Relaxed structures: Ti3MoRu2

In Ti3MoRu2, one Ru atom in 8 was replaced by Fe, Ag or Au. All runs used one cell of 24 atoms, in which the atoms and the lattice relaxed.

Ti3MoRu2 (P4/mmm), relaxed in HSE06:
{"group": "P4/mmm", "cell": {"a": 3.062, "c": 9.392}, "sites": [["Mo", "1d", 0.5, 0.5, 0.5], ["Ru", "2h", 0.5, 0.5, 0.1617], ["Ti", "1a", 0, 0, 0], ["Ti", "2g", 0, 0, 0.3268]]}

Ti3MoRu2 (P4/mmm), relaxed in HISS:
{"group": "P4/mmm", "cell": {"a": 3.053, "c": 9.395}, "sites": [["Mo", "1d", 0.5, 0.5, 0.5], ["Ru", "2h", 0.5, 0.5, 0.1613], ["Ti", "1a", 0, 0, 0], ["Ti", "2g", 0, 0, 0.3256]]}

Fe substituting for Ru in Ti3MoRu2 (P4/mmm), 1 in 8, relaxed in r2SCAN:
{"group": "I4mm", "cell": {"a": 6.138, "c": 18.748}, "sites": [["Fe", "2a", 0, 0, 0.3308], ["Mo", "2a", 0, 0, 0.4993], ["Mo", "2a", 0, 0, 0.9996], ["Mo", "4b", 0, 0.5, 0.4998], ["Ru", "2a", 0, 0, 0.1697], ["Ru", "2a", 0, 0, 0.6692], ["Ru", "2a", 0, 0, 0.8312], ["Ru", "4b", 0, 0.5, 0.169], ["Ru", "4b", 0, 0.5, 0.3311], ["Ti", "8c", 0.2482, 0.2482, 0.413], ["Ti", "8c", 0.2482, 0.2482, 0.2507], ["Ti", "8c", 0.2497, 0.2497, 0.5863]]}

Fe substituting for Ru in Ti3MoRu2 (P4/mmm), 1 in 8, relaxed in PBEsol:
{"group": "I4mm", "cell": {"a": 6.1, "c": 18.574}, "sites": [["Fe", "2a", 0, 0, 0.331], ["Mo", "2a", 0, 0, 0.4992], ["Mo", "2a", 0, 0, 0.9995], ["Mo", "4b", 0, 0.5, 0.4998], ["Ru", "2a", 0, 0, 0.1694], ["Ru", "2a", 0, 0, 0.669], ["Ru", "2a", 0, 0, 0.8315], ["Ru", "4b", 0, 0.5, 0.1688], ["Ru", "4b", 0, 0.5, 0.3314], ["Ti", "8c", 0.2481, 0.2481, 0.2507], ["Ti", "8c", 0.2483, 0.2483, 0.4134], ["Ti", "8c", 0.2497, 0.2497, 0.5859]]}

Fe substituting for Ru in Ti3MoRu2 (P4/mmm), 1 in 8, relaxed in r2SCAN+rVV10:
{"group": "I4mm", "cell": {"a": 6.123, "c": 18.696}, "sites": [["Fe", "2a", 0, 0, 0.3308], ["Mo", "2a", 0, 0, 0.4993], ["Mo", "2a", 0, 0, 0.9996], ["Mo", "4b", 0, 0.5, 0.4998], ["Ru", "2a", 0, 0, 0.1697], ["Ru", "2a", 0, 0, 0.6692], ["Ru", "2a", 0, 0, 0.8313], ["Ru", "4b", 0, 0.5, 0.169], ["Ru", "4b", 0, 0.5, 0.3312], ["Ti", "8c", 0.2481, 0.2481, 0.413], ["Ti", "8c", 0.2482, 0.2482, 0.2507], ["Ti", "8c", 0.2497, 0.2497, 0.5863]]}

Fe substituting for Ru in Ti3MoRu2 (P4/mmm), 1 in 8, relaxed in HSE06:
{"group": "I4mm", "cell": {"a": 6.107, "c": 18.75}, "sites": [["Fe", "2a", 0, 0, 0.3304], ["Mo", "2a", 0, 0, 0.4996], ["Mo", "2a", 0, 0, 0.9997], ["Mo", "4b", 0, 0.5, 0.4998], ["Ru", "2a", 0, 0, 0.1701], ["Ru", "2a", 0, 0, 0.6695], ["Ru", "2a", 0, 0, 0.831], ["Ru", "4b", 0, 0.5, 0.1693], ["Ru", "4b", 0, 0.5, 0.3307], ["Ti", "8c", 0.2479, 0.2479, 0.4125], ["Ti", "8c", 0.2483, 0.2483, 0.2507], ["Ti", "8c", 0.2495, 0.2495, 0.5868]]}

Ag substituting for Ru in Ti3MoRu2 (P4/mmm), 1 in 8, relaxed in r2SCAN:
{"group": "I4mm", "cell": {"a": 6.195, "c": 18.795}, "sites": [["Ag", "2a", 0, 0, 0.3328], ["Mo", "2a", 0, 0, 0.0015], ["Mo", "2a", 0, 0, 0.4998], ["Mo", "4b", 0, 0.5, 0.4999], ["Ru", "2a", 0, 0, 0.1702], ["Ru", "2a", 0, 0, 0.6682], ["Ru", "2a", 0, 0, 0.8309], ["Ru", "4b", 0, 0.5, 0.1685], ["Ru", "4b", 0, 0.5, 0.3305], ["Ti", "8c", 0.243, 0.243, 0.9168], ["Ti", "8c", 0.2449, 0.2449, 0.748], ["Ti", "8c", 0.2494, 0.2494, 0.085]]}

Ag substituting for Ru in Ti3MoRu2 (P4/mmm), 1 in 8, relaxed in PBEsol:
{"group": "I4mm", "cell": {"a": 6.152, "c": 18.639}, "sites": [["Ag", "2a", 0, 0, 0.3329], ["Mo", "2a", 0, 0, 0.0016], ["Mo", "2a", 0, 0, 0.4997], ["Mo", "4b", 0, 0.5, 0.4999], ["Ru", "2a", 0, 0, 0.17], ["Ru", "2a", 0, 0, 0.668], ["Ru", "2a", 0, 0, 0.8312], ["Ru", "4b", 0, 0.5, 0.1683], ["Ru", "4b", 0, 0.5, 0.3307], ["Ti", "8c", 0.2433, 0.2433, 0.9169], ["Ti", "8c", 0.2451, 0.2451, 0.748], ["Ti", "8c", 0.2495, 0.2495, 0.0848]]}

Ag substituting for Ru in Ti3MoRu2 (P4/mmm), 1 in 8, relaxed in r2SCAN+rVV10:
{"group": "I4mm", "cell": {"a": 6.178, "c": 18.744}, "sites": [["Ag", "2a", 0, 0, 0.3328], ["Mo", "2a", 0, 0, 0.0015], ["Mo", "2a", 0, 0, 0.4997], ["Mo", "4b", 0, 0.5, 0.4999], ["Ru", "2a", 0, 0, 0.1702], ["Ru", "2a", 0, 0, 0.6682], ["Ru", "2a", 0, 0, 0.831], ["Ru", "4b", 0, 0.5, 0.1685], ["Ru", "4b", 0, 0.5, 0.3305], ["Ti", "8c", 0.2431, 0.2431, 0.9167], ["Ti", "8c", 0.245, 0.245, 0.748], ["Ti", "8c", 0.2495, 0.2495, 0.085]]}

Ag substituting for Ru in Ti3MoRu2 (P4/mmm), 1 in 8, relaxed in HSE06:
{"group": "I4mm", "cell": {"a": 6.171, "c": 18.752}, "sites": [["Ag", "2a", 0, 0, 0.3327], ["Mo", "2a", 0, 0, 0.0014], ["Mo", "2a", 0, 0, 0.5], ["Mo", "4b", 0, 0.5, 0.4996], ["Ru", "2a", 0, 0, 0.1704], ["Ru", "2a", 0, 0, 0.6685], ["Ru", "2a", 0, 0, 0.8306], ["Ru", "4b", 0, 0.5, 0.1688], ["Ru", "4b", 0, 0.5, 0.3301], ["Ti", "8c", 0.242, 0.242, 0.9171], ["Ti", "8c", 0.2445, 0.2445, 0.7478], ["Ti", "8c", 0.2489, 0.2489, 0.0849]]}

Au substituting for Ru in Ti3MoRu2 (P4/mmm), 1 in 8, relaxed in r2SCAN:
{"group": "I4mm", "cell": {"a": 6.197, "c": 18.78}, "sites": [["Au", "2a", 0, 0, 0.3327], ["Mo", "2a", 0, 0, 0.0017], ["Mo", "2a", 0, 0, 0.4997], ["Mo", "4b", 0, 0.5, 0.4998], ["Ru", "2a", 0, 0, 0.1701], ["Ru", "2a", 0, 0, 0.6681], ["Ru", "2a", 0, 0, 0.8311], ["Ru", "4b", 0, 0.5, 0.1686], ["Ru", "4b", 0, 0.5, 0.3305], ["Ti", "8c", 0.2435, 0.2435, 0.9167], ["Ti", "8c", 0.2448, 0.2448, 0.748], ["Ti", "8c", 0.2496, 0.2496, 0.0849]]}

Au substituting for Ru in Ti3MoRu2 (P4/mmm), 1 in 8, relaxed in PBEsol:
{"group": "I4mm", "cell": {"a": 6.154, "c": 18.626}, "sites": [["Au", "2a", 0, 0, 0.3328], ["Mo", "2a", 0, 0, 0.0018], ["Mo", "2a", 0, 0, 0.4996], ["Mo", "4b", 0, 0.5, 0.4998], ["Ru", "2a", 0, 0, 0.1699], ["Ru", "2a", 0, 0, 0.6678], ["Ru", "2a", 0, 0, 0.8313], ["Ru", "4b", 0, 0.5, 0.1684], ["Ru", "4b", 0, 0.5, 0.3307], ["Ti", "8c", 0.2437, 0.2437, 0.9169], ["Ti", "8c", 0.2449, 0.2449, 0.7481], ["Ti", "8c", 0.2496, 0.2496, 0.0848]]}

Au substituting for Ru in Ti3MoRu2 (P4/mmm), 1 in 8, relaxed in r2SCAN+rVV10:
{"group": "I4mm", "cell": {"a": 6.179, "c": 18.729}, "sites": [["Au", "2a", 0, 0, 0.3326], ["Mo", "2a", 0, 0, 0.0017], ["Mo", "2a", 0, 0, 0.4996], ["Mo", "4b", 0, 0.5, 0.4998], ["Ru", "2a", 0, 0, 0.1701], ["Ru", "2a", 0, 0, 0.668], ["Ru", "2a", 0, 0, 0.8311], ["Ru", "4b", 0, 0.5, 0.1686], ["Ru", "4b", 0, 0.5, 0.3305], ["Ti", "8c", 0.2436, 0.2436, 0.9167], ["Ti", "8c", 0.2449, 0.2449, 0.7481], ["Ti", "8c", 0.2496, 0.2496, 0.085]]}

Au substituting for Ru in Ti3MoRu2 (P4/mmm), 1 in 8, relaxed in HSE06:
{"group": "I4mm", "cell": {"a": 6.171, "c": 18.738}, "sites": [["Au", "2a", 0, 0, 0.3323], ["Mo", "2a", 0, 0, 0.0015], ["Mo", "2a", 0, 0, 0.4997], ["Mo", "4b", 0, 0.5, 0.4997], ["Ru", "2a", 0, 0, 0.1705], ["Ru", "2a", 0, 0, 0.6684], ["Ru", "2a", 0, 0, 0.8307], ["Ru", "4b", 0, 0.5, 0.1689], ["Ru", "4b", 0, 0.5, 0.3302], ["Ti", "8c", 0.2426, 0.2426, 0.9172], ["Ti", "8c", 0.2443, 0.2443, 0.7478], ["Ti", "8c", 0.2491, 0.2491, 0.0849]]}

Au substituting for Ru in Ti3MoRu2 (P4/mmm), 1 in 8, relaxed in HISS:
{"group": "I4mm", "cell": {"a": 6.156, "c": 18.725}, "sites": [["Au", "2a", 0, 0, 0.3316], ["Mo", "2a", 0, 0, 0.001], ["Mo", "2a", 0, 0, 0.4996], ["Mo", "4b", 0, 0.5, 0.4999], ["Ru", "2a", 0, 0, 0.1706], ["Ru", "2a", 0, 0, 0.6684], ["Ru", "2a", 0, 0, 0.8302], ["Ru", "4b", 0, 0.5, 0.1692], ["Ru", "4b", 0, 0.5, 0.3304], ["Ti", "8c", 0.2417, 0.2417, 0.9175], ["Ti", "8c", 0.2437, 0.2437, 0.7474], ["Ti", "8c", 0.2487, 0.2487, 0.0849]]}
